Relaxed structures: In4PAsSb2

In In4PAsSb2, one As atom in 4 was replaced by Se, Te or Bi. All runs used one cell of 32 atoms, in which the atoms and the lattice relaxed.

In4PAsSb2 (P3m1), relaxed in r2SCAN+rVV10:
{"group": "P3m1", "cell": {"a": 4.41, "c": 14.55}, "sites": [["As", "1b", "1/3", "2/3", 0.822], ["In", "1b", "1/3", "2/3", 0.0043], ["In", "1b", "1/3", "2/3", 0.4973], ["In", "1c", "2/3", "1/3", 0.2302], ["In", "1c", "2/3", "1/3", 0.7653], ["P", "1c", "2/3", "1/3", 0.0544], ["Sb", "1b", "1/3", "2/3", 0.3045], ["Sb", "1c", "2/3", "1/3", 0.5709]]}

Se substituting for As in In4PAsSb2 (P3m1), 1 in 4, relaxed in r2SCAN:
{"group": "P3m1", "cell": {"a": 8.922, "c": 14.569}, "sites": [["As", "3d", 0.501, 0.0021, 0.1771], ["In", "1a", 0, 0, 0.5017], ["In", "1a", 0, 0, 0.9888], ["In", "1c", "2/3", "1/3", 0.2357], ["In", "1c", "2/3", "1/3", 0.769], ["In", "3d", 0.1664, 0.3328, 0.7695], ["In", "3d", 0.1735, 0.3471, 0.2355], ["In", "3d", 0.5001, 0.0003, 0.5031], ["In", "3d", 0.5005, 0.0009, 0.9938], ["P", "1c", "2/3", "1/3", 0.9456], ["P", "3d", 0.1668, 0.3335, 0.9466], ["Sb", "1a", 0, 0, 0.696], ["Sb", "1c", "2/3", "1/3", 0.431], ["Sb", "3d", 0.0005, 0.5002, 0.6971], ["Sb", "3d", 0.1669, 0.3339, 0.4302], ["Se", "1a", 0, 0, 0.1783]]}

Se substituting for As in In4PAsSb2 (P3m1), 1 in 4, relaxed in PBEsol:
{"group": "P3m1", "cell": {"a": 8.875, "c": 14.462}, "sites": [["As", "3d", 0.5012, 0.0023, 0.1769], ["In", "1a", 0, 0, 0.5012], ["In", "1a", 0, 0, 0.9889], ["In", "1c", "2/3", "1/3", 0.2355], ["In", "1c", "2/3", "1/3", 0.7691], ["In", "3d", 0.1662, 0.3323, 0.7698], ["In", "3d", 0.1737, 0.3474, 0.2351], ["In", "3d", 0.5001, 0.0002, 0.5032], ["In", "3d", 0.5004, 0.0007, 0.9931], ["P", "1c", "2/3", "1/3", 0.946], ["P", "3d", 0.1667, 0.3334, 0.9472], ["Sb", "1a", 0, 0, 0.6957], ["Sb", "1c", "2/3", "1/3", 0.4312], ["Sb", "3d", 0.0007, 0.5003, 0.6973], ["Sb", "3d", 0.1671, 0.3342, 0.4299], ["Se", "1a", 0, 0, 0.1789]]}

Se substituting for As in In4PAsSb2 (P3m1), 1 in 4, relaxed in r2SCAN+rVV10:
{"group": "P3m1", "cell": {"a": 8.877, "c": 14.48}, "sites": [["As", "3d", 0.5011, 0.0022, 0.1772], ["In", "1a", 0, 0, 0.5014], ["In", "1a", 0, 0, 0.9888], ["In", "1c", "2/3", "1/3", 0.2356], ["In", "1c", "2/3", "1/3", 0.7693], ["In", "3d", 0.1663, 0.3326, 0.7698], ["In", "3d", 0.1736, 0.3473, 0.235], ["In", "3d", 0.5, 0, 0.503], ["In", "3d", 0.5003, 0.0006, 0.9938], ["P", "1c", "2/3", "1/3", 0.9462], ["P", "3d", 0.1667, 0.3333, 0.9472], ["Sb", "1a", 0, 0, 0.6957], ["Sb", "1c", "2/3", "1/3", 0.431], ["Sb", "3d", 0.0005, 0.5002, 0.697], ["Sb", "3d", 0.167, 0.3339, 0.4296], ["Se", "1a", 0, 0, 0.1784]]}

Te substituting for As in In4PAsSb2 (P3m1), 1 in 4, relaxed in r2SCAN:
{"group": "P3m1", "cell": {"a": 8.962, "c": 14.608}, "sites": [["As", "3d", 0.5013, 0.0025, 0.1763], ["In", "1a", 0, 0, 0.5006], ["In", "1a", 0, 0, 0.9784], ["In", "1c", "2/3", "1/3", 0.2363], ["In", "1c", "2/3", "1/3", 0.7711], ["In", "3d", 0.0007, 0.5004, 0.9919], ["In", "3d", 0.1668, 0.3336, 0.7679], ["In", "3d", 0.1807, 0.3615, 0.2393], ["In", "3d", 0.5009, 0.0018, 0.5046], ["P", "1c", "2/3", "1/3", 0.9472], ["P", "3d", 0.1675, 0.335, 0.9443], ["Sb", "1a", 0, 0, 0.6955], ["Sb", "1c", "2/3", "1/3", 0.4314], ["Sb", "3d", 0.1681, 0.3363, 0.4326], ["Sb", "3d", 0.5007, 0.0013, 0.6977], ["Te", "1a", 0, 0, 0.1799]]}

Te substituting for As in In4PAsSb2 (P3m1), 1 in 4, relaxed in PBEsol:
{"group": "P3m1", "cell": {"a": 8.914, "c": 14.506}, "sites": [["As", "3d", 0.5015, 0.0029, 0.1759], ["In", "1a", 0, 0, 0.5002], ["In", "1a", 0, 0, 0.9789], ["In", "1c", "2/3", "1/3", 0.2361], ["In", "1c", "2/3", "1/3", 0.7714], ["In", "3d", 0.0009, 0.5004, 0.9912], ["In", "3d", 0.1667, 0.3334, 0.7681], ["In", "3d", 0.1808, 0.3617, 0.239], ["In", "3d", 0.5009, 0.0019, 0.5047], ["P", "1c", "2/3", "1/3", 0.9477], ["P", "3d", 0.1676, 0.3351, 0.9448], ["Sb", "1a", 0, 0, 0.6954], ["Sb", "1c", "2/3", "1/3", 0.4313], ["Sb", "3d", 0.1683, 0.3366, 0.4325], ["Sb", "3d", 0.5007, 0.0014, 0.6979], ["Te", "1a", 0, 0, 0.1804]]}

Te substituting for As in In4PAsSb2 (P3m1), 1 in 4, relaxed in r2SCAN+rVV10:
{"group": "P3m1", "cell": {"a": 8.914, "c": 14.529}, "sites": [["As", "3d", 0.5012, 0.0024, 0.1762], ["In", "1a", 0, 0, 0.5005], ["In", "1a", 0, 0, 0.9788], ["In", "1c", "2/3", "1/3", 0.2355], ["In", "1c", "2/3", "1/3", 0.772], ["In", "3d", 0.0015, 0.5008, 0.9921], ["In", "3d", 0.1669, 0.3338, 0.768], ["In", "3d", 0.1808, 0.3616, 0.2391], ["In", "3d", 0.5011, 0.0021, 0.5045], ["P", "1c", "2/3", "1/3", 0.9483], ["P", "3d", 0.1679, 0.3357, 0.9447], ["Sb", "1a", 0, 0, 0.6954], ["Sb", "1c", "2/3", "1/3", 0.4306], ["Sb", "3d", 0.1682, 0.3364, 0.4323], ["Sb", "3d", 0.5009, 0.0018, 0.6975], ["Te", "1a", 0, 0, 0.1802]]}

Bi substituting for As in In4PAsSb2 (P3m1), 1 in 4, relaxed in r2SCAN:
{"group": "P3m1", "cell": {"a": 8.924, "c": 14.692}, "sites": [["As", "3d", 0.0001, 0.5, 0.1775], ["Bi", "1a", 0, 0, 0.1789], ["In", "1a", 0, 0, 0.5003], ["In", "1a", 0, 0, 0.9844], ["In", "1c", "2/3", "1/3", 0.2349], ["In", "1c", "2/3", "1/3", 0.7726], ["In", "3d", 0.0018, 0.5009, 0.9949], ["In", "3d", 0.1672, 0.3345, 0.7667], ["In", "3d", 0.1758, 0.3517, 0.2395], ["In", "3d", 0.5012, 0.0025, 0.5047], ["P", "1c", "2/3", "1/3", 0.9477], ["P", "3d", 0.1678, 0.3356, 0.9416], ["Sb", "1a", 0, 0, 0.6941], ["Sb", "1c", "2/3", "1/3", 0.4292], ["Sb", "3d", 0.1686, 0.3372, 0.4328], ["Sb", "3d", 0.5015, 0.003, 0.6964]]}

Bi substituting for As in In4PAsSb2 (P3m1), 1 in 4, relaxed in PBEsol:
{"group": "P3m1", "cell": {"a": 8.885, "c": 14.588}, "sites": [["As", "3d", 0.0001, 0.5, 0.1775], ["Bi", "1a", 0, 0, 0.1791], ["In", "1a", 0, 0, 0.5001], ["In", "1a", 0, 0, 0.9835], ["In", "1c", "2/3", "1/3", 0.2329], ["In", "1c", "2/3", "1/3", 0.7743], ["In", "3d", 0.002, 0.501, 0.9941], ["In", "3d", 0.1673, 0.3345, 0.7676], ["In", "3d", 0.1761, 0.3521, 0.2385], ["In", "3d", 0.5016, 0.0032, 0.5049], ["P", "1c", "2/3", "1/3", 0.9494], ["P", "3d", 0.1678, 0.3355, 0.9426], ["Sb", "1a", 0, 0, 0.6941], ["Sb", "1c", "2/3", "1/3", 0.428], ["Sb", "3d", 0.1688, 0.3376, 0.4323], ["Sb", "3d", 0.5017, 0.0035, 0.6967]]}

Bi substituting for As in In4PAsSb2 (P3m1), 1 in 4, relaxed in r2SCAN+rVV10:
{"group": "P3m1", "cell": {"a": 8.878, "c": 14.627}, "sites": [["As", "3d", 0.5, 0, 0.1774], ["Bi", "1a", 0, 0, 0.1789], ["In", "1a", 0, 0, 0.5002], ["In", "1a", 0, 0, 0.9843], ["In", "1c", "2/3", "1/3", 0.2346], ["In", "1c", "2/3", "1/3", 0.7731], ["In", "3d", 0.002, 0.501, 0.9949], ["In", "3d", 0.1672, 0.3345, 0.7668], ["In", "3d", 0.1759, 0.3518, 0.2396], ["In", "3d", 0.5014, 0.0028, 0.5048], ["P", "1c", "2/3", "1/3", 0.9482], ["P", "3d", 0.1678, 0.3357, 0.9418], ["Sb", "1a", 0, 0, 0.6938], ["Sb", "1c", "2/3", "1/3", 0.4286], ["Sb", "3d", 0.1686, 0.3373, 0.4326], ["Sb", "3d", 0.5016, 0.0032, 0.6963]]}
